Relaxed structures: PtNb2S6

Sheets with different numbers of layers were taken from layered PtNb2S6, stacked as in the bulk. Each sheet stands free in vacuum, and its atoms and in-plane lattice relaxed.

A sheet of PtNb2S6 (C2/m), 1 layer, relaxed in r2SCAN+D3(BJ) (VASP):
9
Lattice="9.1952 -0.012 0 -0.5789 3.2232 0 0 0 16.6523" pbc="T T F"
S 1.429 0.257 6.504
S 4.308 0.774 7.042
S 6.705 2.868 7.04
Nb 2.374 2.09 7.886
Pt 0 0 8.326
Nb 6.242 1.121 8.766
S 1.911 0.343 9.612
S 4.308 2.437 9.61
S 7.187 2.955 10.148

A sheet of PtNb2S6 (C2/m), 1 layer, relaxed in rev-vdW-DF2 (VASP):
9
Lattice="9.1806 -0.0072 0 -0.5763 3.2088 0 0 0 16.6523" pbc="T T F"
S 1.429 0.257 6.485
S 4.303 0.773 7.049
S 6.693 2.858 7.015
Nb 2.357 2.079 7.895
Pt 0 0 8.326
Nb 6.247 1.122 8.757
S 1.912 0.343 9.637
S 4.301 2.429 9.604
S 7.175 2.945 10.168

A sheet of PtNb2S6 (C2/m), 2 layers, relaxed in r2SCAN+D3(BJ) (VASP):
18
Lattice="9.2044 -0.0092 0 -0.5786 3.2211 0 0 0 22.4864" pbc="T T F"
S 1.426 0.256 6.494
S 4.309 0.774 7.022
S 6.716 2.869 7.022
Nb 2.377 2.089 7.871
Pt 8.623 3.211 8.318
Nb 6.24 1.121 8.743
S 1.915 0.344 9.595
S 4.309 2.436 9.594
S 7.18 2.952 10.122
S 0.132 1.686 12.364
S 5.975 1.073 12.891
S 3.003 2.202 12.892
Nb 1.65 0.296 13.743
Pt 7.892 1.418 14.169
Nb 4.934 2.549 14.616
S 3.581 0.643 15.464
S 0.596 1.77 15.464
S 6.464 1.161 15.992

A sheet of PtNb2S6 (C2/m), 2 layers, relaxed in rev-vdW-DF2 (VASP):
18
Lattice="9.196 -0.0036 0 -0.5761 3.2073 0 0 0 22.4864" pbc="T T F"
S 1.427 0.256 6.477
S 4.309 0.774 7.03
S 6.71 2.861 6.999
Nb 2.364 2.08 7.881
Pt 9.195 -0.004 8.32
Nb 6.251 1.123 8.735
S 1.918 0.345 9.623
S 4.306 2.429 9.597
S 7.173 2.944 10.147
S 0.135 1.68 12.34
S 5.965 1.071 12.864
S 3.002 2.195 12.889
Nb 1.632 0.293 13.752
Pt 7.885 1.416 14.166
Nb 4.944 2.543 14.605
S 3.575 0.642 15.456
S 0.598 1.763 15.488
S 6.456 1.16 16.009
